Relaxed structures: MgSnAs2

The outermost plane of As on both faces of a (11-20) film of MgSnAs2 was replaced by P, Sb or Bi. The film has 16 atoms in its cell. They relaxed, at the in-plane lattice that an earlier step gave it.

A (11-20) film of MgSnAs2, about 9 Å thick (on the ordered crystal's own axes), relaxed in PBE (VASP):
16
Lattice="7.4519 0.0015 0 -2.5248 7.0737 0 0 0 19.5121" pbc="T T F"
As -1.263 6.188 6.038
As 3.709 2.681 6.464
Sn 3.388 0.107 6.945
Mg 6.085 3.788 7.108
Mg -2.214 7.03 8.415
Sn 2.4 3.413 8.65
As 2.632 6.142 8.662
As -0.016 2.488 8.854
As -1.279 6.025 10.658
As 3.894 2.605 10.85
Sn 1.138 6.95 10.862
Mg -0.952 3.493 11.097
Mg 7.347 0.251 12.404
Sn 2.126 3.644 12.567
As 2.447 6.218 13.048
As -0.001 2.651 13.474

A (11-20) film of MgSnAs2, about 9 Å thick (on the ordered crystal's own axes), with P for the outermost As, relaxed in PBE (VASP):
16
Lattice="7.4519 0.0015 0 -2.5248 7.0737 0 0 0 20.4323" pbc="T T F"
P -1.213 6.189 6.649
As 3.708 2.671 6.929
Sn 3.37 0.097 7.433
Mg -1.367 3.831 7.578
Mg -2.219 7.032 8.87
Sn 2.389 3.399 9.11
As 2.633 6.126 9.123
As -0.033 2.49 9.306
As -1.295 6.027 11.127
As 3.896 2.589 11.309
Sn 1.127 6.936 11.322
Mg -0.957 3.495 11.562
Mg -0.105 0.294 12.854
Sn 2.108 3.634 13
As 2.446 6.208 13.503
P 0.049 2.652 13.783

A (11-20) film of MgSnAs2, about 9 Å thick (on the ordered crystal's own axes), with Sb for the outermost As, relaxed in PBE (VASP):
16
Lattice="7.4519 0.0015 0 -2.5248 7.0737 0 0 0 20.4323" pbc="T T F"
Sb -1.329 6.162 6.205
As 3.702 2.709 6.924
Sn 3.42 0.135 7.348
Mg 6.092 3.69 7.563
Mg -2.213 7.038 8.861
Sn 2.415 3.441 9.118
As 2.624 6.176 9.113
As 0.011 2.486 9.354
As -1.251 6.022 11.078
As 3.886 2.639 11.32
Sn 1.152 6.978 11.314
Mg -0.951 3.501 11.571
Mg 7.354 0.153 12.87
Sn 2.157 3.672 13.085
As 2.44 6.246 13.508
Sb -0.067 2.625 14.227

A (11-20) film of MgSnAs2, about 9 Å thick (on the ordered crystal's own axes), with Bi for the outermost As, relaxed in PBE (VASP):
16
Lattice="7.4519 0.0015 0 -2.5248 7.0737 0 0 0 20.4323" pbc="T T F"
Bi -1.367 6.15 6.087
As 3.709 2.72 6.932
Sn 3.424 0.14 7.32
Mg 6.097 3.675 7.577
Mg -2.208 7.032 8.859
Sn 2.422 3.453 9.124
As 2.618 6.19 9.103
As 0.025 2.478 9.365
As -1.238 6.015 11.068
As 3.881 2.653 11.329
Sn 1.16 6.99 11.308
Mg -0.945 3.495 11.573
Mg 7.359 0.138 12.856
Sn 2.161 3.676 13.113
As 2.446 6.257 13.5
Bi -0.104 2.613 14.346
